Li4SeS3 (P3m1)

This crystal was modelled from LiO (P63/mmc) by replacing O by S, then replacing 25% of the S by Se in an ordered pattern.

r2SCAN: meta-GGA DFT (VASP), gave the structure
G0W0@PBE: many-body GW (VASP), at the r2SCAN geometry
PBEsol: plane-wave DFT (VASP), relaxed for itself

Computing times, on virtual CPUs of a shared server
Method | k-points | One run
r2SCAN (VASP) | 8×8×3 | not given
r2SCAN (GPAW) | 8×8×3 | 50 s on 2 CPUs
PBEsol (VASP) | 8×8×3 | not given
r2SCAN+rVV10 (VASP) | 8×8×3 | not given
PBE0@PBE (GPAW) | 4×4×2 | 28 s on 2 CPUs
G0W0@PBE (VASP) | 4×4×1 | not given
One run is the wall time to compute the 8-atom cell from scratch, at fixed geometry with those k-points, plus any analysis of its bands, orbitals and charges, which differs between methods.

The G0W0@PBE gap is rough, as its k-mesh is coarse. The formation energy's elemental references include the S8 molecule. In r2SCAN, the valence edge lies off the points of symmetry and was only roughly located, which at times puts the hole mass 10% or more off.

Property | r2SCAN | G0W0@PBE | PBEsol
Band gap (eV) | 1.07 | 2.04 | 0.64
Formation energy (eV/atom) | −1.078 | n/a | −0.943
Volume per atom (Å³) | 16.99 | n/a | 16.55
Harmonic-mean electron mass (m_e) | 0.487 | n/a | 0.435
Harmonic-mean hole mass (m_e) | 1.05 | n/a | 0.77

In r2SCAN the gap is nearly direct; the valence edge is mainly S p and Se p; the conduction edge is mainly S p and Se p.

At 0 K, PBEsol finds no imaginary vibration at the zone centre, though the machine-learned potential PET-OMat-S finds almost no stiffness against one strain. Its r2SCAN energy of mixing from LiS and LiSe in the P63/mmc structure is +9 meV/atom.

data_Li4SeS3
_symmetry_space_group_name_H-M 'P3m1'
_symmetry_Int_Tables_number 156
_cell_length_a 4.015
_cell_length_b 4.015
_cell_length_c 9.74
_cell_angle_alpha 90
_cell_angle_beta 90
_cell_angle_gamma 120
loop_
_atom_site_label
_atom_site_fract_x
_atom_site_fract_y
_atom_site_fract_z
Li1 0 0 0.001
Li2 0 0 0.4928
Li3 0.3333 0.6667 0.2464
Li4 0.6667 0.3333 0.7627
Se1 0.3333 0.6667 0.6322
S1 0.6667 0.3333 0.1391
S2 0.6667 0.3333 0.3587
S3 0.3333 0.6667 0.8671